Relaxed structures: Ni3Au3Sn2

In Ni3Au3Sn2, every Ni atom was replaced by Cu, Pd or Ag. Each began in the structure of Ni3Au3Sn2, and the atoms and the lattice relaxed within its symmetry.

Pd3Au3Sn2 (P-6m2), held on the lattice of Ni3Au3Sn2, relaxed in PBEsol (GPAW):
{"group": "P-6m2", "cell": {"a": 5.852, "c": 4.252}, "sites": [["Au", "3j", 0.3405, 0.1703, 0], ["Pd", "3k", 0.009, 0.5045, 0.5], ["Sn", "1b", 0, 0, 0.5], ["Sn", "1c", "1/3", "2/3", 0]]}
